Relaxed structures: GeSiCSn

Shear strain was applied to GeSiCSn between [1-100] and [11-20]. The strain is the decrease of the right angle between them, in hundredths of a radian. Indices refer to the conventional cell of the ordered crystal (R3m). Only the atoms relaxed in the strained cells.

GeSiCSn (R3m), +1.5% shear strain between [1-100] and [11-20], relaxed in PBEsol (VASP):
4
Lattice="-3.2399 -1.8867 0 3.2119 -1.8383 0 1.0893 1.8705 6.1198" pbc="T T T"
Ge -1.089 -1.861 0.65
Sn 2.151 0.009 3.272
C 1.061 -1.855 3.979
Si 1.061 -1.856 5.869

GeSiCSn (R3m), +3% shear strain between [1-100] and [11-20], relaxed in PBEsol (VASP):
4
Lattice="-3.2538 -1.9109 0 3.198 -1.8141 0 1.1032 1.8786 6.1198" pbc="T T T"
Ge -1.103 -1.859 0.65
Sn 2.151 0.017 3.273
C 1.047 -1.848 3.979
Si 1.047 -1.849 5.868

GeSiCSn (R3m), +4.5% shear strain between [1-100] and [11-20], relaxed in PBEsol (VASP):
4
Lattice="-3.2678 -1.935 0 3.184 -1.7899 0 1.1172 1.8867 6.1198" pbc="T T T"
Ge -1.118 -1.857 0.651
Sn 2.152 0.025 3.273
C 1.033 -1.841 3.979
Si 1.033 -1.842 5.867
